Relaxed structures: InAl2BP4

In InAl2BP4, one B atom in 6 was replaced by Si or Ga. All runs used one cell of 48 atoms, in which the atoms and the lattice relaxed.

InAl2BP4 (C2), relaxed in r2SCAN:
{"group": "C2", "cell": {"a": 7.656, "b": 10.75, "c": 3.783, "beta": 90.0}, "sites": [["Al", "4c", 0.2473, 0.2486, 0.5001], ["B", "2a", 0, 0.0032, 0], ["In", "2a", 0, 0.5075, 0], ["P", "2b", 0, 0.3657, 0.5], ["P", "2b", 0, 0.8905, 0.5], ["P", "4c", 0.2134, 0.118, 0.0002]]}

InAl2BP4 (C2), relaxed in PBEsol:
{"group": "C2", "cell": {"a": 7.629, "b": 10.714, "c": 3.756, "beta": 90.0}, "sites": [["Al", "4c", 0.2479, 0.2485, 0.5002], ["B", "2a", 0, 0.0015, 0], ["In", "2a", 0, 0.5092, 0], ["P", "2b", 0, 0.3664, 0.5], ["P", "2b", 0, 0.8915, 0.5], ["P", "4c", 0.2112, 0.1172, 0.0003]]}

InAl2BP4 (C2), relaxed in r2SCAN+SOC:
{"group": "C2", "cell": {"a": 7.655, "b": 10.749, "c": 3.782, "beta": 90.0}, "sites": [["Al", "4c", 0.2473, 0.2486, 0.5001], ["B", "2a", 0, 0.0032, 0], ["In", "2a", 0, 0.5074, 0], ["P", "2b", 0, 0.3657, 0.5], ["P", "2b", 0, 0.8906, 0.5], ["P", "4c", 0.2135, 0.118, 0.0002]]}

InAl2BP4 (started in C2), relaxed in PBE0:
{"group": "Amm2", "cell": {"a": 3.767, "b": 7.641, "c": 10.737}, "sites": [["Al", "4e", 0.5, 0.2475, 0.7513], ["B", "2a", 0, 0, 0.9973], ["In", "2a", 0, 0, 0.4926], ["P", "2b", 0.5, 0, 0.1085], ["P", "2b", 0.5, 0, 0.6344], ["P", "4d", 0, 0.2134, 0.8823]]}

InAl2BP4 (started in C2), relaxed in HSE06:
{"group": "Amm2", "cell": {"a": 3.77, "b": 7.645, "c": 10.741}, "sites": [["Al", "4e", 0.5, 0.2475, 0.7514], ["B", "2a", 0, 0, 0.9973], ["In", "2a", 0, 0, 0.4925], ["P", "2b", 0.5, 0, 0.1085], ["P", "2b", 0.5, 0, 0.6343], ["P", "4d", 0, 0.2132, 0.8823]]}

Si substituting for B in InAl2BP4 (C2), 1 in 6, relaxed in r2SCAN:
{"group": "C2", "cell": {"a": 17.128, "b": 10.764, "c": 10.838, "beta": 108.39}, "sites": [["Al", "4c", 0.0002, 0.2552, 0.7455], ["Al", "4c", 0.0021, 0.7488, 0.7466], ["Al", "4c", 0.1656, 0.2511, 0.582], ["Al", "4c", 0.1675, 0.7508, 0.5844], ["Al", "4c", 0.1687, 0.2549, 0.0848], ["Al", "4c", 0.1693, 0.7488, 0.0819], ["B", "2b", 0, 0.4974, 0.5], ["B", "4c", 0.1647, 0.4943, 0.3331], ["B", "4c", 0.171, 0.9976, 0.8273], ["In", "2a", 0, 0.4952, 0], ["In", "2b", 0, 0.9929, 0.5], ["In", "4c", 0.1662, 0.4942, 0.8337], ["In", "4c", 0.1701, 0.9965, 0.3401], ["P", "4c", 0.0719, 0.3831, 0.6414], ["P", "4c", 0.0782, 0.8713, 0.1568], ["P", "4c", 0.0824, 0.6064, 0.4182], ["P", "4c", 0.0825, 0.1345, 0.4163], ["P", "4c", 0.0832, 0.6359, 0.9168], ["P", "4c", 0.0931, 0.1156, 0.9059], ["P", "4c", 0.0939, 0.3807, 0.1894], ["P", "4c", 0.0964, 0.8815, 0.6893], ["P", "4c", 0.2364, 0.3796, 0.4739], ["P", "4c", 0.238, 0.8837, 0.9747], ["P", "4c", 0.2492, 0.6057, 0.252], ["P", "4c", 0.2499, 0.1348, 0.2487], ["Si", "2a", 0, 0.0044, 0]]}

Si substituting for B in InAl2BP4 (C2), 1 in 6, relaxed in PBEsol:
{"group": "C2", "cell": {"a": 17.031, "b": 10.727, "c": 10.785, "beta": 108.27}, "sites": [["Al", "4c", 0.0007, 0.2552, 0.7459], ["Al", "4c", 0.0021, 0.7488, 0.7458], ["Al", "4c", 0.166, 0.251, 0.5826], ["Al", "4c", 0.1674, 0.7507, 0.5837], ["Al", "4c", 0.1683, 0.255, 0.0841], ["Al", "4c", 0.1699, 0.7489, 0.0824], ["B", "2b", 0, 0.4987, 0.5], ["B", "4c", 0.1643, 0.4958, 0.3332], ["B", "4c", 0.1715, 0.9987, 0.8266], ["In", "2a", 0, 0.494, 0], ["In", "2b", 0, 0.9916, 0.5], ["In", "4c", 0.1661, 0.4931, 0.8338], ["In", "4c", 0.1703, 0.9954, 0.3403], ["P", "4c", 0.0714, 0.384, 0.64], ["P", "4c", 0.0781, 0.8713, 0.1565], ["P", "4c", 0.0824, 0.605, 0.4181], ["P", "4c", 0.0824, 0.1342, 0.4163], ["P", "4c", 0.0832, 0.6357, 0.9169], ["P", "4c", 0.0943, 0.115, 0.9045], ["P", "4c", 0.0943, 0.3814, 0.1905], ["P", "4c", 0.0972, 0.8822, 0.6903], ["P", "4c", 0.2356, 0.3803, 0.4724], ["P", "4c", 0.2374, 0.8847, 0.9733], ["P", "4c", 0.2485, 0.6044, 0.2527], ["P", "4c", 0.2499, 0.1345, 0.2485], ["Si", "2a", 0, 0.0056, 0]]}

Si substituting for B in InAl2BP4 (C2), 1 in 6, relaxed in r2SCAN+SOC:
{"group": "C2", "cell": {"a": 17.143, "b": 10.747, "c": 10.844, "beta": 108.44}, "sites": [["Al", "4c", 0.0005, 0.2548, 0.7456], ["Al", "4c", 0.0022, 0.749, 0.7468], ["Al", "4c", 0.1656, 0.2509, 0.5819], ["Al", "4c", 0.1676, 0.7507, 0.5844], ["Al", "4c", 0.1686, 0.2546, 0.0845], ["Al", "4c", 0.1691, 0.749, 0.0817], ["B", "2b", 0, 0.4978, 0.5], ["B", "4c", 0.1644, 0.4946, 0.3331], ["B", "4c", 0.1715, 0.9981, 0.8269], ["In", "2a", 0, 0.4952, 0], ["In", "2b", 0, 0.9929, 0.5], ["In", "4c", 0.1662, 0.4942, 0.8337], ["In", "4c", 0.17, 0.9963, 0.3399], ["P", "4c", 0.0719, 0.3831, 0.6413], ["P", "4c", 0.0781, 0.8715, 0.1565], ["P", "4c", 0.0823, 0.6065, 0.4181], ["P", "4c", 0.0825, 0.1342, 0.4162], ["P", "4c", 0.0833, 0.6356, 0.9168], ["P", "4c", 0.0938, 0.3804, 0.1893], ["P", "4c", 0.0939, 0.1155, 0.9052], ["P", "4c", 0.0966, 0.8815, 0.6892], ["P", "4c", 0.2363, 0.3796, 0.4739], ["P", "4c", 0.2381, 0.8837, 0.9745], ["P", "4c", 0.2487, 0.6058, 0.2522], ["P", "4c", 0.2498, 0.1344, 0.2487], ["Si", "2a", 0, 0.0061, 0]]}

Si substituting for B in InAl2BP4 (C2), 1 in 6, relaxed in HSE06:
{"group": "C2", "cell": {"a": 17.13, "b": 10.705, "c": 10.838, "beta": 108.43}, "sites": [["Al", "4c", 0.001, 0.2541, 0.7458], ["Al", "4c", 0.0025, 0.7494, 0.7473], ["Al", "4c", 0.1657, 0.2505, 0.5816], ["Al", "4c", 0.1679, 0.7504, 0.5847], ["Al", "4c", 0.1687, 0.2539, 0.0839], ["Al", "4c", 0.1688, 0.7494, 0.0815], ["B", "2b", 0, 0.4984, 0.5], ["B", "4c", 0.1638, 0.4955, 0.3331], ["B", "4c", 0.1723, 0.9993, 0.8263], ["In", "2a", 0, 0.4947, 0], ["In", "2b", 0, 0.9925, 0.5], ["In", "4c", 0.1662, 0.4938, 0.8338], ["In", "4c", 0.1699, 0.9956, 0.3398], ["P", "4c", 0.0717, 0.3833, 0.6408], ["P", "4c", 0.0776, 0.8721, 0.1557], ["P", "4c", 0.082, 0.6064, 0.418], ["P", "4c", 0.0824, 0.1336, 0.4161], ["P", "4c", 0.0832, 0.6351, 0.9168], ["P", "4c", 0.0937, 0.3801, 0.1894], ["P", "4c", 0.0958, 0.1148, 0.9034], ["P", "4c", 0.0971, 0.8818, 0.6894], ["P", "4c", 0.2359, 0.3801, 0.4734], ["P", "4c", 0.238, 0.8842, 0.9738], ["P", "4c", 0.2476, 0.6056, 0.2528], ["P", "4c", 0.2497, 0.1338, 0.2486], ["Si", "2a", 0, 0.0093, 0]]}

Ga substituting for B in InAl2BP4 (C2), 1 in 6, relaxed in r2SCAN:
{"group": "C2", "cell": {"a": 17.061, "b": 10.81, "c": 10.827, "beta": 107.91}, "sites": [["Al", "4c", 0.0005, 0.2553, 0.7449], ["Al", "4c", 0.001, 0.7469, 0.7457], ["Al", "4c", 0.1651, 0.2507, 0.5806], ["Al", "4c", 0.1674, 0.7507, 0.5862], ["Al", "4c", 0.1694, 0.7472, 0.0832], ["Al", "4c", 0.1702, 0.2556, 0.0842], ["B", "2b", 0, 0.4975, 0.5], ["B", "4c", 0.1653, 0.4932, 0.3315], ["B", "4c", 0.1689, 0.9997, 0.8282], ["Ga", "2a", 0, 0.0011, 0], ["In", "2a", 0, 0.4958, 0], ["In", "2b", 0, 0.9929, 0.5], ["In", "4c", 0.1665, 0.4937, 0.834], ["In", "4c", 0.1708, 0.9952, 0.3414], ["P", "4c", 0.0718, 0.384, 0.6411], ["P", "4c", 0.0818, 0.8665, 0.1639], ["P", "4c", 0.0821, 0.6064, 0.4194], ["P", "4c", 0.0825, 0.1346, 0.4157], ["P", "4c", 0.0834, 0.6363, 0.9165], ["P", "4c", 0.0939, 0.3809, 0.1882], ["P", "4c", 0.0939, 0.1216, 0.9051], ["P", "4c", 0.0953, 0.8821, 0.6899], ["P", "4c", 0.2362, 0.38, 0.4724], ["P", "4c", 0.2364, 0.8852, 0.9746], ["P", "4c", 0.2496, 0.1348, 0.2485], ["P", "4c", 0.2498, 0.1057, 0.748]]}

Ga substituting for B in InAl2BP4 (C2), 1 in 6, relaxed in PBEsol:
{"group": "C2", "cell": {"a": 16.965, "b": 10.775, "c": 10.775, "beta": 107.77}, "sites": [["Al", "4c", 0.0008, 0.2554, 0.7451], ["Al", "4c", 0.001, 0.7467, 0.7449], ["Al", "4c", 0.1654, 0.2506, 0.5812], ["Al", "4c", 0.1673, 0.7506, 0.5857], ["Al", "4c", 0.1701, 0.7471, 0.0835], ["Al", "4c", 0.1701, 0.2557, 0.0838], ["B", "2b", 0, 0.4987, 0.5], ["B", "4c", 0.1648, 0.4949, 0.3316], ["B", "4c", 0.1692, 0.0008, 0.8275], ["Ga", "2a", 0, 0.0017, 0], ["In", "2a", 0, 0.4946, 0], ["In", "2b", 0, 0.9915, 0.5], ["In", "4c", 0.1664, 0.4924, 0.8343], ["In", "4c", 0.1712, 0.9941, 0.3421], ["P", "4c", 0.0713, 0.3849, 0.6399], ["P", "4c", 0.0818, 0.8667, 0.1638], ["P", "4c", 0.0822, 0.605, 0.4193], ["P", "4c", 0.0824, 0.1341, 0.4158], ["P", "4c", 0.0834, 0.6361, 0.9166], ["P", "4c", 0.0944, 0.3817, 0.1893], ["P", "4c", 0.0949, 0.1212, 0.9041], ["P", "4c", 0.096, 0.8828, 0.691], ["P", "4c", 0.2353, 0.3806, 0.4707], ["P", "4c", 0.2358, 0.8863, 0.9731], ["P", "4c", 0.2497, 0.6045, 0.2526], ["P", "4c", 0.2497, 0.1343, 0.2484]]}

Ga substituting for B in InAl2BP4 (C2), 1 in 6, relaxed in r2SCAN+SOC:
{"group": "C2", "cell": {"a": 17.059, "b": 10.809, "c": 10.826, "beta": 107.91}, "sites": [["Al", "4c", 0.0005, 0.2553, 0.7449], ["Al", "4c", 0.001, 0.7469, 0.7457], ["Al", "4c", 0.1651, 0.2507, 0.5806], ["Al", "4c", 0.1674, 0.7507, 0.5862], ["Al", "4c", 0.1694, 0.7472, 0.0832], ["Al", "4c", 0.1702, 0.2556, 0.0842], ["B", "2b", 0, 0.4976, 0.5], ["B", "4c", 0.1653, 0.4932, 0.3315], ["B", "4c", 0.1689, 0.9997, 0.8282], ["Ga", "2a", 0, 0.0011, 0], ["In", "2a", 0, 0.4959, 0], ["In", "2b", 0, 0.993, 0.5], ["In", "4c", 0.1665, 0.4937, 0.834], ["In", "4c", 0.1708, 0.9952, 0.3414], ["P", "4c", 0.0718, 0.3841, 0.6412], ["P", "4c", 0.0818, 0.8666, 0.164], ["P", "4c", 0.0821, 0.6064, 0.4194], ["P", "4c", 0.0825, 0.1345, 0.4157], ["P", "4c", 0.0834, 0.6362, 0.9164], ["P", "4c", 0.0939, 0.381, 0.1882], ["P", "4c", 0.0939, 0.1216, 0.9051], ["P", "4c", 0.0952, 0.8821, 0.6898], ["P", "4c", 0.2362, 0.38, 0.4724], ["P", "4c", 0.2365, 0.8852, 0.9747], ["P", "4c", 0.2496, 0.1348, 0.2486], ["P", "4c", 0.2498, 0.1057, 0.748]]}

Ga substituting for B in InAl2BP4 (C2), 1 in 6, relaxed in PBE0:
{"group": "C2", "cell": {"a": 17.01, "b": 10.796, "c": 10.799, "beta": 107.83}, "sites": [["Al", "4c", 0.0006, 0.2553, 0.745], ["Al", "4c", 0.001, 0.7467, 0.7453], ["Al", "4c", 0.1652, 0.2506, 0.5807], ["Al", "4c", 0.1674, 0.7506, 0.586], ["Al", "4c", 0.1696, 0.747, 0.0834], ["Al", "4c", 0.1703, 0.2556, 0.084], ["B", "2b", 0, 0.4977, 0.5], ["B", "4c", 0.165, 0.494, 0.3316], ["B", "4c", 0.1691, 0, 0.8279], ["Ga", "2a", 0, 0.0009, 0], ["In", "2a", 0, 0.4959, 0], ["In", "2b", 0, 0.993, 0.5], ["In", "4c", 0.1664, 0.4939, 0.834], ["In", "4c", 0.171, 0.9951, 0.3417], ["P", "4c", 0.0718, 0.3844, 0.6411], ["P", "4c", 0.082, 0.8665, 0.1645], ["P", "4c", 0.0822, 0.6053, 0.4192], ["P", "4c", 0.0825, 0.1345, 0.4156], ["P", "4c", 0.0834, 0.6364, 0.9165], ["P", "4c", 0.0939, 0.3813, 0.1882], ["P", "4c", 0.0944, 0.1211, 0.9046], ["P", "4c", 0.0954, 0.8824, 0.6898], ["P", "4c", 0.236, 0.3803, 0.4721], ["P", "4c", 0.2364, 0.8857, 0.9746], ["P", "4c", 0.2496, 0.1348, 0.2485], ["P", "4c", 0.2499, 0.6048, 0.2524]]}

Ga substituting for B in InAl2BP4 (C2), 1 in 6, relaxed in HSE06:
{"group": "C2", "cell": {"a": 17.02, "b": 10.801, "c": 10.805, "beta": 107.83}, "sites": [["Al", "4c", 0.0007, 0.2554, 0.7449], ["Al", "4c", 0.001, 0.7467, 0.7453], ["Al", "4c", 0.1651, 0.2506, 0.5807], ["Al", "4c", 0.1674, 0.7506, 0.5861], ["Al", "4c", 0.1696, 0.747, 0.0834], ["Al", "4c", 0.1703, 0.2557, 0.084], ["B", "2b", 0, 0.4977, 0.5], ["B", "4c", 0.165, 0.4939, 0.3316], ["B", "4c", 0.1691, 0, 0.8279], ["Ga", "2a", 0, 0.0009, 0], ["In", "2a", 0, 0.4958, 0], ["In", "2b", 0, 0.9929, 0.5], ["In", "4c", 0.1664, 0.4938, 0.8341], ["In", "4c", 0.171, 0.9951, 0.3418], ["P", "4c", 0.0718, 0.3844, 0.6409], ["P", "4c", 0.082, 0.8664, 0.1645], ["P", "4c", 0.0822, 0.6054, 0.4192], ["P", "4c", 0.0825, 0.1345, 0.4156], ["P", "4c", 0.0834, 0.6364, 0.9165], ["P", "4c", 0.0939, 0.3813, 0.1883], ["P", "4c", 0.0945, 0.1212, 0.9045], ["P", "4c", 0.0954, 0.8824, 0.6899], ["P", "4c", 0.2359, 0.3803, 0.472], ["P", "4c", 0.2363, 0.8857, 0.9745], ["P", "4c", 0.2496, 0.1348, 0.2485], ["P", "4c", 0.2499, 0.6048, 0.2523]]}
